Relaxed structures: Ti2Co2Cu2GaAl

One point defect at a time was put into Ti2Co2Cu2GaAl: Ti vacancy (site 1 of 2); Ti vacancy (site 2 of 2); Ga-on-Cu antisite. The perfect cell has 32 atoms. Its lattice was held, and the atoms relaxed.

A neutral Ti vacancy (site 1 of 2) in Ti2Co2Cu2GaAl (P-4m2), 32-atom cell, relaxed in r2SCAN:
{"group": "I-4m2", "cell": {"a": 8.302, "c": 11.759}, "sites": [["Al", "2c", 0, 0.5, 0.25], ["Al", "2d", 0, 0.5, 0.75], ["Al", "4e", 0, 0, 0.2538], ["Co", "8i", 0, 0.2468, 0.6247], ["Co", "8i", 0, 0.2585, 0.131], ["Cu", "8i", 0, 0.1604, 0.9208], ["Cu", "8i", 0, 0.2537, 0.3722], ["Ga", "8g", 0.2447, 0.2447, 0.5], ["Ti", "2b", 0, 0, 0.5], ["Ti", "4f", 0, 0.5, 0.5143], ["Ti", "8h", 0.2363, 0.2637, 0.75]]}

A neutral Ti vacancy (site 1 of 2) in Ti2Co2Cu2GaAl (P-4m2), 32-atom cell, relaxed in PBEsol:
{"group": "I-4m2", "cell": {"a": 8.271, "c": 11.715}, "sites": [["Al", "2c", 0, 0.5, 0.25], ["Al", "2d", 0, 0.5, 0.75], ["Al", "4e", 0, 0, 0.2541], ["Co", "8i", 0, 0.2468, 0.6245], ["Co", "8i", 0, 0.2581, 0.1308], ["Cu", "8i", 0, 0.1614, 0.9205], ["Cu", "8i", 0, 0.254, 0.3722], ["Ga", "8g", 0.2445, 0.2445, 0.5], ["Ti", "2b", 0, 0, 0.5], ["Ti", "4f", 0, 0.5, 0.514], ["Ti", "8h", 0.2367, 0.2633, 0.75]]}

A neutral Ti vacancy (site 2 of 2) in Ti2Co2Cu2GaAl (P-4m2), 32-atom cell, relaxed in r2SCAN:
{"group": "I-4m2", "cell": {"a": 8.302, "c": 11.759}, "sites": [["Al", "8h", 0.2463, 0.2537, 0.75], ["Co", "8i", 0, 0.2384, 0.3785], ["Co", "8i", 0, 0.2544, 0.8718], ["Cu", "8i", 0, 0.245, 0.6236], ["Cu", "8i", 0, 0.3432, 0.1704], ["Ga", "2a", 0, 0, 0], ["Ga", "2b", 0, 0, 0.5], ["Ga", "4f", 0, 0.5, 0.505], ["Ti", "2d", 0, 0.5, 0.75], ["Ti", "4e", 0, 0, 0.2337], ["Ti", "8g", 0.2335, 0.2335, 0]]}

A neutral Ti vacancy (site 2 of 2) in Ti2Co2Cu2GaAl (P-4m2), 32-atom cell, relaxed in PBEsol:
{"group": "I-4m2", "cell": {"a": 8.271, "c": 11.715}, "sites": [["Al", "8h", 0.246, 0.254, 0.75], ["Co", "8i", 0, 0.2386, 0.3785], ["Co", "8i", 0, 0.2544, 0.872], ["Cu", "8i", 0, 0.2447, 0.6233], ["Cu", "8i", 0, 0.3425, 0.17], ["Ga", "2a", 0, 0, 0], ["Ga", "2b", 0, 0, 0.5], ["Ga", "4f", 0, 0.5, 0.5053], ["Ti", "2d", 0, 0.5, 0.75], ["Ti", "4e", 0, 0, 0.234], ["Ti", "8g", 0.2338, 0.2338, 0]]}

A neutral Ga-on-Cu antisite in Ti2Co2Cu2GaAl (P-4m2), 32-atom cell, relaxed in r2SCAN:
32
Lattice="0 8.3018 0 -8.3018 0 0 4.1509 4.1509 5.8795" pbc="T T T"
Ti -4.151 0.038 0.021
Ti -4.151 4.113 0.021
Ga -6.28 6.226 0.039
Ga -2.021 6.226 0.039
Co -4.151 2.075 1.484
Co 0 2.075 1.512
Cu -6.233 4.157 1.477
Cu -2.069 4.157 1.477
Co -4.151 6.226 1.459
Co 0 6.226 1.508
Cu -6.233 8.296 1.477
Cu -2.069 8.296 1.477
Ti -6.192 2.075 2.91
Ti -2.109 2.075 2.91
Al -4.151 4.158 2.942
Al 0 4.188 2.914
Ti -6.218 6.226 2.946
Ti -2.084 6.226 2.946
Al -4.151 8.295 2.942
Al 0 8.265 2.914
Co -2.06 4.128 4.39
Co 2.06 4.128 4.39
Cu -4.151 6.226 4.403
Cu 0 6.226 4.389
Co -2.06 8.325 4.39
Co 2.06 8.325 4.39
Cu -4.151 10.377 4.405
Ga 0 10.377 4.41
Ti -4.151 4.156 5.875
Ga -2.083 6.226 5.871
Ga 2.083 6.226 5.871
Ti -4.151 8.296 5.875

A neutral Ga-on-Cu antisite in Ti2Co2Cu2GaAl (P-4m2), 32-atom cell, relaxed in PBEsol:
32
Lattice="0 8.2708 0 -8.2708 0 0 4.1354 4.1354 5.8575" pbc="T T T"
Ti -4.135 0.037 0.02
Ti -4.135 4.098 0.02
Ga -6.26 6.203 0.04
Ga -2.011 6.203 0.04
Co -4.135 2.068 1.478
Co 0 2.068 1.501
Cu -6.208 4.14 1.47
Cu -2.063 4.14 1.47
Co -4.135 6.203 1.452
Co 0 6.203 1.502
Cu -6.208 8.266 1.47
Cu -2.063 8.266 1.47
Ti -6.172 2.068 2.9
Ti -2.099 2.068 2.9
Al -4.135 4.142 2.93
Al 0 4.174 2.902
Ti -6.195 6.203 2.934
Ti -2.076 6.203 2.934
Al 0 8.233 2.902
Al -4.135 8.264 2.93
Co -2.054 4.114 4.375
Co 2.054 4.114 4.375
Cu -4.135 6.203 4.389
Cu 0 6.203 4.374
Co -2.054 8.293 4.375
Co 2.054 8.293 4.375
Cu -4.135 10.338 4.386
Ga 0 10.338 4.398
Ga -2.074 6.203 5.85
Ga 2.074 6.203 5.85
Ti -4.135 4.14 5.853
Ti -4.135 8.267 5.853
